Trigonal Co2AuCu5 from first principles

Co2AuCu5 was built from Co2AgCu5 (P3m1; itself made from Cu by substitution) by replacing Ag by Au.

Method
We optimised the atoms and lattice with plane-wave r2SCAN, keeping the symmetry. For comparison we relaxed it with the hybrid HSE06 and PBEsol.

Computing times, on virtual CPUs of a shared AMD EPYC server
Method | k-points | One run
r2SCAN | 15×15×2 | 2.9 min on 1 CPU
PBEsol | 15×15×2 | 2.1 min on 1 CPU
r2SCAN (second run) | 15×15×2 | 2.2 min on 1 CPU
HSE06 | 12×12×2 | 1.8 min on 12 CPUs
HISS | 12×12×2 | 88 s on 12 CPUs
One run is the wall time to compute the 8-atom cell from scratch, at fixed geometry with those k-points, plus any analysis of its bands, orbitals and charges, which differs between methods.

r2SCAN tends to overstate a metal's moments. HSE06 tends to make a metal's bands too wide and its moments too large, so a GGA is often nearer to measurement. The density of states is a broadened average over interpolated bands, and can be 20% or more from the value at the Fermi level itself. The spins were started parallel, and another order may lie lower.

Structure
The crystal is trigonal (P3m1). Its primitive cell in fractional coordinates:
a, b, c = 2.594, 2.594, 17.039 Å; α, β, γ = 90°, 90°, 120°
Co 0.3333 0.6667 0.5617
Co 0.3333 0.6667 0.8045
Cu 0.6667 0.3333 0.2019
Cu 0.3333 0.6667 0.3207
Cu 0.6667 0.3333 0.4411
Cu 0.6667 0.3333 0.6831
Cu 0.6667 0.3333 0.924
Au 0.3333 0.6667 0.0629

Stability
At 0 K, PBEsol finds no imaginary vibration at the zone centre. In r2SCAN it is unstable against its elements.

Properties
Property | Method and value
Formation energy (eV/atom) | r2SCAN gives 0.148, HSE06 gives 0.084, PBEsol gives 0.169
Spin moment per atom (μB) | r2SCAN gives 0.47, HSE06 gives 0.50, PBEsol gives 0.42
Volume per atom (Å³) | r2SCAN gives 12.41, HSE06 gives 12.96, PBEsol gives 12.11
Bulk modulus (GPa) | r2SCAN gives 164, PBEsol gives 178
Density of states at E_F (states/eV per atom) | r2SCAN gives 0.43, HSE06 gives 0.34, PBEsol gives 0.68
Shear modulus (GPa) | r2SCAN gives 48, PBEsol gives 59

It has no band gap in r2SCAN. It has none in HSE06 or HISS either.